Relaxed structures: Sc2FeSi2

In Sc2FeSi2, one Si atom in 12 (3-fold site) was replaced by Al or Pb. All runs used one cell of 30 atoms, in which the atoms and the lattice relaxed.

Sc2FeSi2 (C2/m), relaxed in r2SCAN+SOC:
{"group": "C2/m", "cell": {"a": 9.84, "b": 3.972, "c": 9.392, "beta": 118.7}, "sites": [["Fe", "4i", 0.2297, 0.5, 0.3747], ["Sc", "4i", 0.0011, 0, 0.3293], ["Sc", "4i", 0.185, 0, 0.1074], ["Si", "4i", 0.006, 0.5, 0.8736], ["Si", "4i", 0.1478, 0.5, 0.5656]]}

Sc2FeSi2 (C2/m), relaxed in HSE06:
{"group": "C2/m", "cell": {"a": 9.778, "b": 3.987, "c": 9.329, "beta": 118.58}, "sites": [["Fe", "4i", 0.2322, 0.5, 0.3761], ["Sc", "4i", 0.0035, 0, 0.332], ["Sc", "4i", 0.184, 0, 0.105], ["Si", "4i", 0.0042, 0.5, 0.872], ["Si", "4i", 0.1493, 0.5, 0.5667]]}

Sc2FeSi2 (C2/m), relaxed in HSE12:
{"group": "C2/m", "cell": {"a": 9.742, "b": 3.991, "c": 9.317, "beta": 118.56}, "sites": [["Fe", "4i", 0.2328, 0.5, 0.3764], ["Sc", "4i", 0.0039, 0, 0.3325], ["Sc", "4i", 0.1835, 0, 0.1042], ["Si", "4i", 0.0042, 0.5, 0.8719], ["Si", "4i", 0.1496, 0.5, 0.5672]]}

Al substituting for Si (3-fold site) in Sc2FeSi2 (C2/m), 1 in 12, relaxed in r2SCAN:
30
Lattice="4.9293 -5.99 0.0089 -4.9293 -5.99 -0.0089 4.5102 0 -8.2504" pbc="T T T"
Sc 5.84 -8.002 -7.353
Sc 0.924 -5.99 -7.424
Sc 5.84 -3.978 -7.353
Si 3.876 -9.992 -7.223
Si 3.895 -5.99 -7.2
Si 3.876 -1.989 -7.223
Sc 3.061 -8.006 -5.536
Sc -1.872 -5.99 -5.532
Sc 3.061 -3.974 -5.536
Fe 0.132 -8.055 -5.198
Fe 5.092 -5.99 -5.152
Fe 0.132 -3.925 -5.198
Si 1.103 -9.995 -4.658
Al 1.08 -5.99 -4.667
Si 1.103 -1.985 -4.658
Si 3.43 -9.982 -3.588
Si 3.442 -5.99 -3.564
Si 3.43 -1.998 -3.588
Fe 4.363 -7.992 -3.081
Fe 4.363 -3.988 -3.081
Fe -0.654 -5.99 -3.021
Sc 1.475 -8.009 -2.709
Sc 1.475 -3.971 -2.709
Sc 1.481 0 -2.71
Si 0.613 -9.989 -1.046
Si 0.642 -5.99 -1.041
Si 0.613 -1.991 -1.046
Sc -1.333 -7.973 -0.896
Sc 3.575 -5.99 -0.88
Sc -1.333 -4.007 -0.896

Al substituting for Si (3-fold site) in Sc2FeSi2 (C2/m), 1 in 12, relaxed in PBEsol:
30
Lattice="4.9002 -5.9398 0.0129 -4.9002 -5.9398 -0.0129 4.4767 0 -8.1982" pbc="T T T"
Sc 0.913 -5.94 -7.376
Sc 5.801 -7.935 -7.303
Sc 5.801 -3.945 -7.303
Si 3.838 -9.91 -7.177
Si 3.838 -1.969 -7.177
Si 3.857 -5.94 -7.15
Sc 3.021 -7.943 -5.513
Sc -1.883 -5.94 -5.512
Sc 3.021 -3.936 -5.513
Fe 0.125 -7.989 -5.175
Fe 0.125 -3.891 -5.175
Fe 5.053 -5.94 -5.123
Si 1.105 -9.913 -4.631
Al 1.072 -5.94 -4.638
Si 1.105 -1.967 -4.631
Si 3.401 -9.899 -3.562
Si 3.401 -1.98 -3.562
Si 3.413 -5.94 -3.539
Fe 4.338 -7.925 -3.057
Fe 4.338 -3.954 -3.057
Fe -0.646 -5.94 -2.99
Sc 1.48 -7.942 -2.679
Sc -3.416 -5.94 -2.695
Sc 1.48 -3.938 -2.679
Si 0.615 -9.906 -1.044
Si 0.645 -5.94 -1.034
Si 0.615 -1.974 -1.044
Sc -1.328 -7.907 -0.892
Sc 3.55 -5.94 -0.873
Sc -1.328 -3.973 -0.892

Al substituting for Si (3-fold site) in Sc2FeSi2 (C2/m), 1 in 12, relaxed in r2SCAN+SOC:
30
Lattice="4.9285 -5.9891 0.0076 -4.9285 -5.9891 -0.0076 4.5116 0 -8.2537" pbc="T T T"
Sc 5.842 -8 -7.357
Sc 0.927 -5.989 -7.427
Sc 5.842 -3.978 -7.357
Si 3.877 -9.99 -7.226
Si 3.895 -5.989 -7.202
Si 3.877 -1.988 -7.226
Sc 3.061 -8.005 -5.538
Sc -1.87 -5.989 -5.534
Sc 3.061 -3.973 -5.538
Fe 0.132 -8.054 -5.198
Fe 5.092 -5.989 -5.154
Fe 0.132 -3.925 -5.198
Si 1.104 -9.994 -4.661
Al 1.081 -5.989 -4.669
Si 1.104 -1.984 -4.661
Si 3.431 -9.98 -3.588
Si 3.442 -5.989 -3.565
Si 3.431 -1.998 -3.588
Fe 4.364 -7.99 -3.084
Fe 4.364 -3.988 -3.084
Fe -0.651 -5.989 -3.022
Sc 1.475 -8.008 -2.71
Sc 1.475 -3.97 -2.71
Sc 1.482 0 -2.711
Si 0.613 -9.987 -1.047
Si 0.642 -5.989 -1.042
Si 0.613 -1.991 -1.047
Sc -1.333 -7.972 -0.895
Sc 3.574 -5.989 -0.88
Sc -1.333 -4.006 -0.895

Al substituting for Si (3-fold site) in Sc2FeSi2 (C2/m), 1 in 12, relaxed in HSE06:
30
Lattice="4.8976 -6.012 0.0059 -4.8976 -6.012 -0.0059 4.4862 0 -8.2104" pbc="T T T"
Sc 0.936 -6.012 -7.423
Sc 5.816 -8.031 -7.335
Sc 5.816 -3.993 -7.335
Si 3.874 -10.029 -7.173
Si 3.886 -6.012 -7.161
Si 3.874 -1.995 -7.173
Sc 3.062 -8.035 -5.489
Sc -1.846 -6.012 -5.485
Sc 3.062 -3.989 -5.489
Fe 0.139 -8.082 -5.152
Fe 0.139 -3.942 -5.152
Fe 5.065 -6.012 -5.117
Al 1.057 -6.012 -4.657
Si 1.077 -10.03 -4.641
Si 1.077 -1.994 -4.641
Si 3.416 -10.018 -3.562
Si 3.416 -2.006 -3.562
Si 3.433 -6.012 -3.529
Fe 4.319 -8.023 -3.077
Fe 4.319 -4.001 -3.077
Fe -0.673 -6.012 -3.028
Sc 1.461 -8.042 -2.714
Sc 6.37 -6.012 -2.708
Sc 1.461 -3.982 -2.714
Si 0.604 -10.027 -1.051
Si 0.631 -6.012 -1.052
Si 0.604 -1.997 -1.051
Sc -1.325 -8.009 -0.875
Sc 3.548 -6.012 -0.86
Sc -1.325 -4.015 -0.875

Al substituting for Si (3-fold site) in Sc2FeSi2 (C2/m), 1 in 12, relaxed in HSE12:
30
Lattice="4.882 -6.0156 0.0035 -4.882 -6.0156 -0.0035 4.4758 0 -8.2042" pbc="T T T"
Sc 0.94 -6.016 -7.427
Sc 5.804 -8.033 -7.338
Sc 5.804 -3.998 -7.338
Si 3.866 -10.034 -7.167
Si 3.875 -6.016 -7.158
Si 3.866 -1.997 -7.167
Sc 3.062 -8.039 -5.476
Sc -1.831 -6.016 -5.472
Sc 3.062 -3.993 -5.476
Fe 0.139 -8.086 -5.142
Fe 5.054 -6.016 -5.113
Fe 0.139 -3.945 -5.142
Al 1.055 -6.016 -4.66
Si 1.074 -10.035 -4.642
Si 1.074 -1.996 -4.642
Si 3.404 -10.025 -3.553
Si 3.404 -2.007 -3.553
Si 3.424 -6.016 -3.52
Fe 4.3 -8.028 -3.077
Fe 4.3 -4.003 -3.077
Fe -0.672 -6.016 -3.03
Sc 1.455 -8.047 -2.72
Sc 6.348 -6.016 -2.715
Sc 1.455 -3.984 -2.72
Si 0.606 -10.033 -1.049
Si 0.63 -6.016 -1.05
Si 0.606 -1.998 -1.049
Sc -1.323 -8.016 -0.868
Sc 3.539 -6.016 -0.854
Sc -1.323 -4.015 -0.868

Pb substituting for Si (3-fold site) in Sc2FeSi2 (C2/m), 1 in 12, relaxed in r2SCAN:
30
Lattice="4.973 -6.0331 0.0202 -4.973 -6.0331 -0.0202 4.5312 0 -8.2839" pbc="T T T"
Sc 0.909 -6.033 -7.594
Sc 5.86 -8.085 -7.363
Sc 5.86 -3.981 -7.363
Si 3.865 -10.071 -7.277
Si 3.865 -1.995 -7.277
Si 3.932 -6.033 -7.213
Sc 3.142 -8.091 -5.553
Sc 3.142 -3.975 -5.553
Sc 8.003 -6.033 -5.527
Fe 0.039 -8.227 -5.262
Fe 0.039 -3.839 -5.262
Fe 5.17 -6.033 -5.16
Pb 1.141 -6.033 -4.775
Si 1.114 -10.076 -4.661
Si 1.114 -1.991 -4.661
Si 3.426 -10.055 -3.593
Si 3.426 -2.011 -3.593
Si 3.584 -6.033 -3.51
Fe 4.393 -8.067 -3.094
Fe 4.393 -3.999 -3.094
Fe -0.733 -6.033 -2.946
Sc 1.502 -8.093 -2.687
Sc -3.48 -6.033 -2.727
Sc 1.502 -3.973 -2.687
Si 0.594 -10.057 -1.066
Si 0.594 -2.009 -1.066
Si 0.665 -6.033 -1.026
Sc -1.34 -7.996 -0.911
Sc -1.34 -4.07 -0.911
Sc 3.59 -6.033 -0.848

Pb substituting for Si (3-fold site) in Sc2FeSi2 (C2/m), 1 in 12, relaxed in PBEsol:
30
Lattice="4.939 -5.9847 0.0256 -4.939 -5.9847 -0.0256 4.4911 0 -8.2296" pbc="T T T"
Sc 0.895 -5.985 -7.539
Sc 5.814 -8.016 -7.312
Sc 5.814 -3.954 -7.312
Si 3.821 -9.992 -7.231
Si 3.884 -5.985 -7.159
Si 3.821 -1.977 -7.231
Sc 3.09 -8.03 -5.53
Sc 7.937 -5.985 -5.497
Sc 3.09 -3.939 -5.53
Fe 0.037 -8.165 -5.244
Fe 0.037 -3.804 -5.244
Fe 5.12 -5.985 -5.133
Pb 1.119 -5.985 -4.734
Si 1.118 -9.999 -4.634
Si 1.118 -1.97 -4.634
Si 3.398 -9.978 -3.568
Si 3.398 -1.991 -3.568
Si 3.55 -5.985 -3.482
Fe 4.366 -8.008 -3.07
Fe 4.366 -3.962 -3.07
Fe -0.728 -5.985 -2.906
Sc 1.505 -8.022 -2.657
Sc -3.453 -5.985 -2.707
Sc 1.505 -3.947 -2.657
Si 0.595 -9.976 -1.065
Si 0.595 -1.993 -1.065
Si 0.665 -5.985 -1.015
Sc -1.337 -7.936 -0.906
Sc -1.337 -4.033 -0.906
Sc 3.562 -5.985 -0.839

Pb substituting for Si (3-fold site) in Sc2FeSi2 (C2/m), 1 in 12, relaxed in r2SCAN+SOC:
30
Lattice="4.9721 -6.0301 0.0197 -4.9721 -6.0301 -0.0197 4.5313 0 -8.2848" pbc="T T T"
Sc 0.909 -6.03 -7.589
Sc 5.861 -8.081 -7.364
Sc 5.861 -3.979 -7.364
Si 3.864 -10.065 -7.278
Si 3.864 -1.995 -7.278
Si 3.934 -6.03 -7.213
Sc 3.14 -8.086 -5.554
Sc 3.14 -3.974 -5.554
Sc 8.004 -6.03 -5.529
Fe 0.039 -8.221 -5.262
Fe 0.039 -3.839 -5.262
Fe 5.169 -6.03 -5.161
Pb 1.142 -6.03 -4.774
Si 1.114 -10.07 -4.663
Si 1.114 -1.99 -4.663
Si 3.425 -10.05 -3.593
Si 3.425 -2.011 -3.593
Si 3.585 -6.03 -3.51
Fe 4.393 -8.062 -3.095
Fe 4.393 -3.998 -3.095
Fe -0.731 -6.03 -2.945
Sc 1.5 -8.088 -2.689
Sc -3.478 -6.03 -2.726
Sc 1.5 -3.972 -2.689
Si 0.595 -10.051 -1.067
Si 0.595 -2.009 -1.067
Si 0.665 -6.03 -1.025
Sc -1.341 -7.992 -0.911
Sc -1.341 -4.068 -0.911
Sc 3.589 -6.03 -0.848

Pb substituting for Si (3-fold site) in Sc2FeSi2 (C2/m), 1 in 12, relaxed in HSE06:
30
Lattice="4.9433 -6.0562 0.0184 -4.9433 -6.0562 -0.0184 4.507 0 -8.2364" pbc="T T T"
Sc 0.916 -6.056 -7.591
Sc 5.832 -8.115 -7.334
Sc 5.832 -3.997 -7.334
Si 3.862 -10.11 -7.218
Si 3.909 -6.056 -7.174
Si 3.862 -2.002 -7.218
Sc 3.161 -8.127 -5.492
Sc -1.928 -6.056 -5.52
Sc 3.161 -3.985 -5.492
Fe 0.036 -8.244 -5.194
Fe 0.036 -3.868 -5.194
Fe 5.16 -6.056 -5.12
Pb 1.16 -6.056 -4.789
Si 1.08 -10.108 -4.634
Si 1.08 -2.004 -4.634
Si 3.4 -10.097 -3.55
Si 3.564 -6.056 -3.477
Si 3.4 -2.015 -3.55
Fe 4.33 -8.092 -3.086
Fe 4.33 -4.021 -3.086
Fe -0.722 -6.056 -2.997
Sc 1.489 -8.128 -2.697
Sc -3.447 -6.056 -2.725
Sc 1.489 -3.984 -2.697
Si 0.583 -10.098 -1.076
Si 0.583 -2.014 -1.076
Si 0.656 -6.056 -1.041
Sc -1.328 -8.039 -0.887
Sc -1.328 -4.073 -0.887
Sc 3.559 -6.056 -0.817

Pb substituting for Si (3-fold site) in Sc2FeSi2 (C2/m), 1 in 12, relaxed in HSE12:
30
Lattice="4.9278 -6.0595 0.0182 -4.9278 -6.0595 -0.0182 4.4932 0 -8.2266" pbc="T T T"
Sc 0.916 -6.059 -7.593
Sc 5.816 -8.118 -7.329
Sc 5.816 -4 -7.329
Si 3.852 -10.114 -7.206
Si 3.891 -6.059 -7.173
Si 3.852 -2.005 -7.206
Sc 3.159 -8.132 -5.475
Sc -1.917 -6.059 -5.507
Sc 3.159 -3.987 -5.475
Fe 0.04 -8.249 -5.183
Fe 0.04 -3.87 -5.183
Fe 5.145 -6.059 -5.118
Pb 1.159 -6.059 -4.793
Si 1.075 -10.116 -4.63
Si 1.075 -2.003 -4.63
Si 3.387 -10.105 -3.538
Si 3.548 -6.059 -3.469
Si 3.387 -2.014 -3.538
Fe 4.306 -8.096 -3.083
Fe 4.306 -4.023 -3.083
Fe -0.718 -6.059 -3.001
Sc 1.479 -8.135 -2.705
Sc -3.434 -6.059 -2.729
Sc 1.479 -3.984 -2.705
Si 0.583 -10.105 -1.076
Si 0.583 -2.014 -1.076
Si 0.657 -6.059 -1.038
Sc -1.323 -8.053 -0.88
Sc -1.323 -4.066 -0.88
Sc 3.549 -6.059 -0.808
